SrZrPb2O7 (C2)

SrZrPb2O7 was built from SrZrGe2O7 (C2) by replacing Ge by Pb.

We optimised the atoms and lattice with plane-wave r2SCAN in our DFT code, keeping the symmetry. We then ran the hybrid HSE06 (our DFT code) on the result. For comparison we relaxed it with PBEsol (our DFT code).

Computing times, on virtual CPUs of a shared Intel Xeon server
Method | k-points | One run
r2SCAN (our DFT code) | 4×4×5 | 1.8 min on 1 CPU
PBEsol (our DFT code) | 4×4×5 | 73 s on 1 CPU
MS2 (VASP) | 4×4×5 | not given
HSE06 (our DFT code) | 3×3×3 | 1.8 min on 1 CPU
r2SCAN50 (our DFT code) | 3×3×3 | 3.4 min on 1 CPU
One run is the wall time to compute the 11-atom cell from scratch, at fixed geometry with those k-points, plus any analysis of its bands, orbitals and charges, which differs between methods.

The cell's proportions changed by 38% as it relaxed. Spin-orbit coupling is left out of the properties listed below, though the crystal holds Pb.

{"space_group": "C2 (No. 5)", "abc_angstrom": [7.509, 7.589, 5.411], "angles": [90, 91.44, 90], "sites": [["O", "2b", 0, 0.1875, 0.5], ["O", "4c", 0.0442, 0.7992, 0.2434], ["O", "4c", 0.1966, 0.4336, 0.1423], ["O", "4c", 0.3116, 0.0546, 0.3069], ["Pb", "4c", 0.2568, 0.313, 0.4809], ["Sr", "2a", 0, 0.0701, 0], ["Zr", "2a", 0, 0.5879, 0]]}

Band gap (eV): r2SCAN gives 1.10, HSE06 gives 1.95, PBEsol gives 0.71
Formation energy (eV/atom): r2SCAN gives −2.069, PBEsol gives −1.930
Volume per atom (Å³): r2SCAN gives 14.01, PBEsol gives 13.93
Bulk modulus (GPa): PBEsol gives 106
Harmonic-mean electron mass (m_e): r2SCAN gives 0.395, PBEsol gives 0.351

In r2SCAN the gap is indirect; the valence edge is mainly O p; the conduction edge is mainly O p and Pb s. r2SCAN50 typically makes a semiconductor's gap 2.2 eV too wide. The hybrid r2SCAN50 in our DFT code disagrees on the band gap, giving 4.85 eV.

At 0 K, r2SCAN finds no imaginary vibration at the zone centre.